Cubic Nb4Co4SiGe3 from first principles

This crystal was built from VCoSi (F-43m; itself made from CoSi2 by substitution) by replacing 75% of the Si by Ge in an ordered pattern, then replacing V by Nb.

Method
Structure relaxed by PBEsol in the program VASP. Also run on that structure: r2SCAN (VASP). Relaxed separately: the machine-learned potential PET-OMat-S.

Computing times, on virtual CPUs of a shared Intel Xeon server
Method | k-points | One run
PBEsol (VASP) | 6×6×6 | 3.3 min on 1 CPU
r2SCAN (VASP) | 6×6×6 | 5 min on 2 CPUs
PET-OMat-S | n/a | under 1 s on 1 CPU
One run is the wall time to compute the 12-atom cell from scratch, at fixed geometry with those k-points, plus any analysis of its bands, orbitals and charges, which differs between methods.

The properties listed below are for a state with no moment on Co.

Structure
data_Nb4Co4SiGe3
_symmetry_space_group_name_H-M 'P-43m'
_symmetry_Int_Tables_number 215
_cell_length_a 5.623
_cell_length_b 5.623
_cell_length_c 5.623
_cell_angle_alpha 90
_cell_angle_beta 90
_cell_angle_gamma 90
loop_
_atom_site_label
_atom_site_fract_x
_atom_site_fract_y
_atom_site_fract_z
Ge1 0 0.5 0.5
Si1 0 0 0
Nb1 0 0 0.5
Nb2 0.5 0.5 0.5
Co1 0.2476 0.2476 0.2476

Properties
Property | PBEsol | PET-OMat-S | r2SCAN
Band gap (eV) | 1.01 | n/a | 1.23
Formation energy (eV/atom) | −0.614 | −0.519 | n/a
Volume per atom (Å³) | 14.81 | 15.44 | n/a
Bulk modulus (GPa) | n/a | 181 | n/a
Harmonic-mean electron mass (m_e) | 0.231 | n/a | 0.250

In PBEsol the gap is indirect; the conduction edge is mainly Nb d.

Stability
At 0 K, PET-OMat-S finds no imaginary vibration at the zone centre.